Relaxed structures: GeSi5N8

In GeSi5N8, every Ge atom was replaced by C, Ti or Zr. Each began in the structure of GeSi5N8, and the atoms and the lattice relaxed within its symmetry.

ZrSi5N8 (R-3m), held on the lattice of GeSi5N8, relaxed in PBE (GPAW):
{"group": "R-3m", "cell": {"a": 5.574, "c": 13.723}, "sites": [["N", "6c", 0, 0, 0.2563], ["N", "18h", 0.0007, 0.5004, 0.2606], ["Si", "6c", 0, 0, 0.1204], ["Si", "9e", 0, 0.5, 0], ["Zr", "3b", 0, 0, 0.5]]}
